Relaxed structures: Hf4AlC2Se

Films of Hf4AlC2Se with (11-20) faces were cut to different thicknesses. Each has the bulk's composition, and bare surfaces. Indices refer to the conventional cell of the ordered crystal (P-6m2). The in-plane lattice was held at the bulk's, and all atoms relaxed.

The (11-20) surface of Hf4AlC2Se (P-6m2), 5.0 Å film, relaxed in r2SCAN:
24
Lattice="13.3525 0 0 0 5.8017 0 0 0 16.3205" pbc="T T F"
Se 6.676 1.207 6.02
Hf 4.625 2.99 6.495
Hf 8.728 2.99 6.495
Hf 2.381 0.856 6.61
Hf 10.972 0.856 6.61
C 3.59 4.865 6.646
C 9.763 4.865 6.646
Al 0 2.495 6.807
Hf 4.848 0.042 8.16
Hf 8.504 0.042 8.16
Al 0 0.056 8.16
C 3.631 1.958 8.16
C 9.721 1.958 8.16
Hf 2.257 3.922 8.16
Se 6.676 3.867 8.16
Hf 11.096 3.922 8.16
Al 0 2.495 9.513
Hf 2.381 0.856 9.71
Hf 10.972 0.856 9.71
C 3.59 4.865 9.674
C 9.763 4.865 9.674
Hf 4.625 2.99 9.825
Hf 8.728 2.99 9.825
Se 6.676 1.207 10.301

The (11-20) surface of Hf4AlC2Se (P-6m2), 5.0 Å film, relaxed in PBEsol:
24
Lattice="13.3013 0 0 0 5.7514 0 0 0 16.3205" pbc="T T F"
Se 6.651 1.132 6.085
Hf 4.648 2.962 6.532
Hf 8.653 2.962 6.532
Hf 2.381 0.854 6.632
Hf 10.92 0.854 6.632
C 3.585 4.828 6.642
C 9.716 4.828 6.642
Al 0 2.518 6.808
Al 0 0.028 8.16
Hf 4.861 0.062 8.16
Hf 8.441 0.062 8.16
C 3.604 1.944 8.16
C 9.698 1.944 8.16
Se 6.651 3.814 8.16
Hf 2.284 3.892 8.16
Hf 11.017 3.892 8.16
Al 0 2.518 9.512
Hf 2.381 0.854 9.688
Hf 10.92 0.854 9.688
C 3.585 4.828 9.678
C 9.716 4.828 9.678
Hf 4.648 2.962 9.789
Hf 8.653 2.962 9.789
Se 6.651 1.132 10.236

The (11-20) surface of Hf4AlC2Se (P-6m2), 6.6 Å film, relaxed in r2SCAN:
32
Lattice="13.3525 0 0 0 5.8017 0 0 0 17.9808" pbc="T T F"
Se 6.676 1.157 6.018
Hf 4.611 2.999 6.479
Hf 8.742 2.999 6.479
Hf 2.365 0.857 6.577
Hf 10.987 0.857 6.577
C 3.541 4.86 6.639
C 9.812 4.86 6.639
Al 0 2.447 7.233
Se 6.676 3.876 8.029
Al 0 5.705 8.022
Hf 4.817 0.056 8.107
Hf 8.536 0.056 8.107
C 3.625 1.985 8.114
C 9.727 1.985 8.114
Hf 2.307 3.924 8.225
Hf 11.045 3.924 8.225
Hf 2.307 1.023 9.756
Hf 11.045 1.023 9.756
Hf 4.817 2.956 9.873
Hf 8.536 2.956 9.873
C 3.625 4.885 9.867
C 9.727 4.885 9.867
Se 6.676 0.976 9.952
Al 0 2.804 9.958
Al 0 5.348 10.748
C 3.541 1.959 11.342
C 9.812 1.959 11.342
Hf 2.365 3.758 11.403
Hf 10.987 3.758 11.403
Hf 4.611 0.098 11.502
Hf 8.742 0.098 11.502
Se 6.676 4.057 11.963

The (11-20) surface of Hf4AlC2Se (P-6m2), 6.6 Å film, relaxed in PBEsol:
32
Lattice="13.3013 0 0 0 5.7514 0 0 0 17.9808" pbc="T T F"
Se 6.651 1.109 6.095
Hf 4.637 2.983 6.546
Hf 8.664 2.983 6.546
Hf 2.36 0.858 6.602
Hf 10.942 0.858 6.602
C 3.513 4.814 6.641
C 9.788 4.814 6.641
Al 0 2.45 7.229
Al 0 5.65 8.021
Hf 4.803 0.058 8.118
Hf 8.498 0.058 8.118
C 3.588 1.968 8.123
C 9.713 1.968 8.123
Se 6.651 3.836 8.058
Hf 2.307 3.887 8.232
Hf 10.994 3.887 8.232
Hf 2.307 1.011 9.749
Hf 10.994 1.011 9.749
Se 6.651 0.96 9.922
Hf 4.803 2.933 9.863
Hf 8.498 2.933 9.863
C 3.588 4.844 9.858
C 9.713 4.844 9.858
Al 0 2.774 9.959
Al 0 5.326 10.752
C 3.513 1.938 11.34
C 9.788 1.938 11.34
Hf 4.637 0.107 11.435
Hf 8.664 0.107 11.435
Hf 2.36 3.733 11.378
Hf 10.942 3.733 11.378
Se 6.651 3.985 11.886

The (11-20) surface of Hf4AlC2Se (P-6m2), 8.3 Å film, relaxed in r2SCAN:
40
Lattice="13.3525 0 0 0 5.8017 0 0 0 19.6411" pbc="T T F"
Se 6.676 1.152 5.969
Hf 4.593 2.961 6.456
Hf 8.759 2.961 6.456
Hf 2.331 0.837 6.621
Hf 11.022 0.837 6.621
C 3.541 4.845 6.631
C 9.811 4.845 6.631
Al 0 2.375 7.317
Se 6.676 3.87 7.98
Hf 4.811 0.038 8.077
Hf 8.542 0.038 8.077
C 3.606 1.965 8.114
C 9.747 1.965 8.114
Hf 2.329 3.914 8.207
Hf 11.024 3.914 8.207
Al 0 5.672 8.267
Hf 2.316 1.034 9.821
Se 6.676 1.008 9.821
Hf 11.036 1.034 9.821
Hf 4.781 2.944 9.821
Hf 8.572 2.944 9.821
Al 0 3.195 9.821
C 3.639 4.912 9.821
C 9.714 4.912 9.821
Hf 2.329 3.914 11.434
Hf 11.024 3.914 11.434
Al 0 5.672 11.374
C 3.606 1.965 11.527
C 9.747 1.965 11.527
Hf 4.811 0.038 11.564
Hf 8.542 0.038 11.564
Se 6.676 3.87 11.661
Al 0 2.375 12.325
Hf 2.331 0.837 13.02
Hf 11.022 0.837 13.02
C 3.541 4.845 13.01
C 9.811 4.845 13.01
Hf 4.593 2.961 13.185
Hf 8.759 2.961 13.185
Se 6.676 1.152 13.672

The (11-20) surface of Hf4AlC2Se (P-6m2), 8.3 Å film, relaxed in PBEsol:
40
Lattice="13.3013 0 0 0 5.7514 0 0 0 19.6411" pbc="T T F"
Se 6.651 1.102 6.045
Hf 4.619 2.942 6.519
Hf 8.682 2.942 6.519
C 3.524 4.803 6.642
C 9.778 4.803 6.642
Hf 2.325 0.836 6.656
Hf 10.976 0.836 6.656
Al 0 2.408 7.275
Se 6.651 3.825 8.019
Hf 4.806 0.041 8.092
Hf 8.495 0.041 8.092
C 3.575 1.948 8.131
C 9.727 1.948 8.131
Hf 2.329 3.878 8.217
Hf 10.972 3.878 8.217
Al 0 5.634 8.26
Hf 2.322 1.014 9.821
Se 6.651 0.991 9.821
Hf 10.979 1.014 9.821
Hf 4.77 2.918 9.821
Hf 8.531 2.918 9.821
Al 0 3.121 9.821
C 3.609 4.868 9.821
C 9.692 4.868 9.821
Hf 2.329 3.878 11.425
Hf 10.972 3.878 11.425
Al 0 5.634 11.381
Hf 4.806 0.041 11.549
Hf 8.495 0.041 11.549
C 3.575 1.948 11.51
C 9.727 1.948 11.51
Se 6.651 3.825 11.622
Al 0 2.408 12.366
Hf 2.325 0.836 12.985
Hf 10.976 0.836 12.985
C 3.524 4.803 12.999
C 9.778 4.803 12.999
Hf 4.619 2.942 13.123
Hf 8.682 2.942 13.123
Se 6.651 1.102 13.596
